Computed properties of Ba3SrSb4O14 (Amm2)

This crystal was derived from Sr2Ta2O7 (Cmcm) by replacing Ta by Sb, then replacing 75% of the Sr by Ba in an ordered pattern.

Method
VASP relaxed the cell in r2SCAN, with PBE PAW potentials (O, Sr_sv, Sb, Ba_sv_GW), a 520 eV cutoff, Gaussian smearing of 0.1 eV. A copy was also relaxed with the machine-learned potential MACE-MPA-0.

Computing times, on virtual CPUs of a shared Intel Xeon server
Method | k-points | One run
r2SCAN (VASP) | 8×6×8 | 7.9 min on 16 CPUs
HSE06 (VASP) | 4×3×4 | 1.8 h on 16 CPUs
MACE-MPA-0 | n/a | under 1 s on 1 CPU
One run is the wall time to compute the 22-atom cell from scratch, at fixed geometry with those k-points, plus any analysis of its bands, orbitals and charges, which differs between methods.

Structure
Orthorhombic, Amm2 (No. 38), with a = 5.801 Å, b = 4.038 Å, c = 27.672 Å
O 4c (0.250, 0, 0.0004), 2a (0, 0, 0.5490), 2b (1/2, 0, 0.4515), 2a (0, 0, 0.3512), 2b (1/2, 0, 0.6483), 4c (0.237, 0, 0.9009), 4c (0.260, 0, 0.1001), 4c (0.244, 0, 0.7961), 4c (0.270, 0, 0.2056)
Ba 2a (0, 0, 0.7097), 2a (0, 0, 0.4467), 2b (1/2, 0, 0.5527)
Sr 2b (1/2, 0, 0.2861)
Sb 2a (0, 0, 0.8421), 2b (1/2, 0, 0.1570), 2a (0, 0, 0.0551), 2b (1/2, 0, 0.9444)

Sr has 6 O at 2.52 to 2.60 Å; Sb has 6 O at 1.89 to 2.13 Å.

Stability
At 0 K, MACE-MPA-0 finds no imaginary vibration in a supercell of 44 atoms.

Properties
Property | Method and value
Formation energy (eV/atom) | r2SCAN gives −2.223, MACE-MPA-0 gives −2.131
Volume per atom (Å³) | r2SCAN gives 14.73, MACE-MPA-0 gives 15.57
Bulk modulus (GPa) | MACE-MPA-0 gives 102

It has no band gap in r2SCAN.